Relaxed structures: Mg2Pb

In Mg2Pb, every Pb atom was replaced by Si, Ge, Cd or Sn. Each began in the structure of Mg2Pb, and the atoms and the lattice relaxed within its symmetry.

Mg2Pb (Fm-3m), relaxed in PBE+D3(BJ) (Quantum ESPRESSO):
{"group": "Fm-3m", "cell": {"a": 6.801}, "sites": [["Mg", "8c", 0.25, 0.25, 0.25], ["Pb", "4a", 0, 0, 0]]}

Mg2Pb (Fm-3m), relaxed in vdW-DF2 (SIESTA):
{"group": "Fm-3m", "cell": {"a": 7.093}, "sites": [["Mg", "8c", 0.25, 0.25, 0.25], ["Pb", "4a", 0, 0, 0]]}

Mg2Si (Fm-3m), relaxed in vdW-DF2 (SIESTA):
{"group": "Fm-3m", "cell": {"a": 6.442}, "sites": [["Mg", "8c", 0.25, 0.25, 0.25], ["Si", "4a", 0, 0, 0]]}

Mg2Ge (Fm-3m), relaxed in vdW-DF2 (SIESTA):
{"group": "Fm-3m", "cell": {"a": 6.513}, "sites": [["Ge", "4a", 0, 0, 0], ["Mg", "8c", 0.25, 0.25, 0.25]]}

Mg2Cd (Fm-3m), relaxed in vdW-DF2 (SIESTA):
{"group": "Fm-3m", "cell": {"a": 6.912}, "sites": [["Cd", "4a", 0, 0, 0], ["Mg", "8c", 0.25, 0.25, 0.25]]}

Mg2Sn (Fm-3m), relaxed in vdW-DF2 (SIESTA):
{"group": "Fm-3m", "cell": {"a": 6.941}, "sites": [["Mg", "8c", 0.25, 0.25, 0.25], ["Sn", "4a", 0, 0, 0]]}

Mg2Sn (Fm-3m), held on the lattice of Mg2Pb, relaxed in vdW-DF2 (SIESTA):
{"group": "Fm-3m", "cell": {"a": 7.093}, "sites": [["Mg", "8c", 0.25, 0.25, 0.25], ["Sn", "4a", 0, 0, 0]]}
